Relaxed structures: PdGeS2Te

In PdGeS2Te, every Ge atom was replaced by Si, Sn or Pb. Each began in the structure of PdGeS2Te, and the atoms and the lattice relaxed within its symmetry.

PdSiS2Te (C2/m), relaxed in rev-vdW-DF2 (VASP):
{"group": "C2/m", "cell": {"a": 14.609, "b": 3.498, "c": 9.519, "beta": 105.71}, "sites": [["Pd", "4i", 0.1159, 0, 0.4989], ["S", "4i", 0.1304, 0, 0.9586], ["S", "4i", 0.1835, 0.5, 0.667], ["Si", "4i", 0.0972, 0.5, 0.8134], ["Te", "4i", 0.0842, 0.5, 0.2919]]}

PdSnS2Te (C2/m), relaxed in rev-vdW-DF2 (VASP):
{"group": "C2/m", "cell": {"a": 15.283, "b": 3.762, "c": 9.818, "beta": 112.64}, "sites": [["Pd", "4i", 0.1316, 0, 0.503], ["S", "4i", 0.1314, 0, 0.9921], ["S", "4i", 0.1625, 0.5, 0.6649], ["Sn", "4i", 0.0703, 0.5, 0.8215], ["Te", "4i", 0.1296, 0.5, 0.3177]]}

PdPbS2Te (C2/m), unstable to distortion according to a learned potential, relaxed in rev-vdW-DF2 (VASP):
{"group": "C2/m", "cell": {"a": 17.834, "b": 3.83, "c": 8.382, "beta": 101.36}, "sites": [["Pb", "4i", 0.0302, 0.5, 0.8029], ["Pd", "4i", 0.1593, 0, 0.3971], ["S", "4i", 0.0727, 0, 0.1344], ["S", "4i", 0.0899, 0.5, 0.4793], ["Te", "4i", 0.247, 0.5, 0.3143]]}

PdSiS2Te (C2/m), held on the lattice of PdGeS2Te, relaxed in r2SCAN+rVV10 (VASP):
{"group": "C2/m", "cell": {"a": 14.737, "b": 3.573, "c": 9.661, "beta": 107.77}, "sites": [["Pd", "4i", 0.1173, 0, 0.4971], ["S", "4i", 0.1285, 0, 0.9475], ["S", "4i", 0.1761, 0.5, 0.6649], ["Si", "4i", 0.0932, 0.5, 0.8078], ["Te", "4i", 0.0875, 0.5, 0.2965]]}

PdSiS2Te (C2/m), held on the lattice of PdGeS2Te, relaxed in rev-vdW-DF2 (VASP):
{"group": "C2/m", "cell": {"a": 14.691, "b": 3.607, "c": 9.669, "beta": 109.49}, "sites": [["Pd", "4i", 0.1195, 0, 0.5025], ["S", "4i", 0.1276, 0, 0.9541], ["S", "4i", 0.1748, 0.5, 0.6722], ["Si", "4i", 0.0895, 0.5, 0.8116], ["Te", "4i", 0.0951, 0.5, 0.301]]}
